Relaxed structures: Ir2MnTe6

The outermost plane of Ir on both faces of a (010) film of Ir2MnTe6 was replaced by Nb, Ru or Rh. The film has 36 atoms in its cell. They relaxed, at the in-plane lattice that an earlier step gave it.

A (010) film of Ir2MnTe6, about 8 Å thick (on the ordered crystal's own axes), spin-polarized, relaxed in PBEsol:
36
Lattice="5.3386 -0.0008 0 -0.0161 19.7577 0 0 0 18.9344" pbc="T T F"
Te 1.602 5.508 6.383
Te 3.72 14.249 6.383
Te 3.81 0.949 6.51
Te 4.296 7.591 6.472
Te 1.026 12.166 6.472
Te 1.512 18.808 6.51
Ir 2.581 3.178 6.779
Mn -0.008 9.879 6.768
Ir 2.742 16.579 6.779
Mn 0 0 8.451
Te 1.051 2.285 8.529
Ir 2.788 6.691 8.474
Ir 2.534 13.066 8.474
Te 4.272 17.472 8.529
Te 3.984 4.312 8.56
Te 1.525 8.959 8.569
Te 3.797 10.798 8.569
Te 1.338 15.445 8.56
Te 3.805 0.919 10.365
Te 1.346 5.567 10.374
Te 4.28 7.593 10.406
Te 1.043 12.163 10.406
Te 3.976 14.19 10.374
Te 1.517 18.838 10.365
Ir 2.542 3.187 10.461
Mn -0.008 9.879 10.483
Ir 2.78 16.57 10.461
Mn 0 0 12.167
Ir 2.75 6.7 12.156
Ir 2.573 13.057 12.156
Te 1.52 8.929 12.425
Te 3.802 10.828 12.425
Te 1.035 2.287 12.462
Te 4.288 17.47 12.462
Te 3.729 4.37 12.552
Te 1.594 15.387 12.552

A (010) film of Ir2MnTe6, about 8 Å thick (on the ordered crystal's own axes), with Nb for the outermost Ir, spin-polarized, relaxed in PBEsol:
36
Lattice="5.3386 -0.0008 0 -0.0161 19.7577 0 0 0 19.1687" pbc="T T F"
Te 4.812 1.891 5.975
Te 0.51 17.866 5.975
Te 4.204 7.683 6.443
Te 1.119 12.074 6.443
Nb 2.26 2.932 6.532
Te 1.453 5.431 6.461
Te 3.869 14.326 6.461
Nb 3.062 16.825 6.532
Mn -0.008 9.879 6.867
Mn 0 0 8.178
Ir 2.744 6.65 8.437
Ir 2.578 13.107 8.437
Te 3.811 4.226 8.557
Te 1.512 15.531 8.557
Te 1.526 8.947 8.656
Te 3.797 10.81 8.656
Te 1.094 2.334 8.836
Te 4.228 17.423 8.836
Te 4.236 7.544 10.333
Te 1.086 12.213 10.333
Te 3.805 0.931 10.513
Te 1.518 18.826 10.513
Te 1.52 5.652 10.611
Te 3.803 14.105 10.611
Ir 2.587 3.228 10.732
Ir 2.736 16.529 10.732
Mn -0.008 9.879 10.991
Mn 0 0 12.302
Nb 3.071 6.946 12.636
Nb 2.252 12.811 12.636
Te 1.127 2.195 12.726
Te 3.877 4.447 12.708
Te 1.445 15.31 12.708
Te 4.196 17.562 12.726
Te 0.518 7.987 13.193
Te 4.804 11.77 13.193

A (010) film of Ir2MnTe6, about 8 Å thick (on the ordered crystal's own axes), with Ru for the outermost Ir, spin-polarized, relaxed in PBEsol:
36
Lattice="5.3386 -0.0008 0 -0.0161 19.7577 0 0 0 19.1687" pbc="T T F"
Te 1.515 5.511 6.508
Te 4.304 7.6 6.542
Te 1.018 12.157 6.542
Te 3.808 14.246 6.508
Te 3.805 0.965 6.659
Te 1.517 18.792 6.659
Ru 2.511 3.161 6.861
Mn -0.008 9.879 6.884
Ru 2.812 16.596 6.861
Ir 2.801 6.68 8.533
Ir 2.521 13.077 8.533
Mn 0 0 8.6
Te 3.919 4.253 8.64
Te 1.541 8.95 8.647
Te 3.781 10.807 8.647
Te 1.403 15.504 8.64
Te 1.066 2.313 8.672
Te 4.257 17.444 8.672
Te 3.789 0.928 10.521
Te 1.411 5.625 10.529
Te 4.265 7.565 10.497
Te 1.058 12.192 10.497
Te 3.911 14.132 10.529
Te 1.533 18.829 10.521
Ir 2.529 3.198 10.636
Mn -0.008 9.879 10.568
Ir 2.793 16.558 10.636
Mn 0 0 12.284
Ru 2.82 6.717 12.307
Ru 2.503 13.04 12.307
Te 1.525 8.914 12.51
Te 3.797 10.843 12.51
Te 1.026 2.278 12.627
Te 4.296 17.479 12.627
Te 3.816 4.367 12.661
Te 1.507 15.39 12.661

A (010) film of Ir2MnTe6, about 8 Å thick (on the ordered crystal's own axes), with Rh for the outermost Ir, spin-polarized, relaxed in PBEsol:
36
Lattice="5.3386 -0.0008 0 -0.0161 19.7577 0 0 0 19.1687" pbc="T T F"
Te 1.515 5.515 6.594
Te 4.295 7.596 6.607
Te 1.027 12.161 6.607
Te 3.807 14.242 6.594
Te 3.79 0.938 6.658
Te 1.533 18.819 6.658
Rh 2.558 3.179 6.865
Mn -0.008 9.879 6.918
Rh 2.765 16.578 6.865
Mn 0 0 8.565
Te 1.046 2.298 8.621
Te 3.976 4.307 8.638
Ir 2.794 6.697 8.61
Ir 2.529 13.06 8.61
Te 1.346 15.45 8.638
Te 4.277 17.459 8.621
Te 1.531 8.958 8.706
Te 3.792 10.799 8.706
Te 3.8 0.92 10.463
Te 1.354 5.571 10.531
Te 4.285 7.581 10.547
Te 1.038 12.176 10.547
Te 3.968 14.186 10.531
Te 1.523 18.837 10.463
Ir 2.537 3.181 10.558
Mn -0.008 9.879 10.604
Ir 2.786 16.576 10.558
Mn 0 0 12.251
Rh 2.773 6.699 12.303
Rh 2.55 13.058 12.303
Te 1.541 8.94 12.51
Te 3.782 10.817 12.51
Te 1.035 2.282 12.561
Te 3.815 4.363 12.575
Te 1.507 15.394 12.575
Te 4.287 17.475 12.561
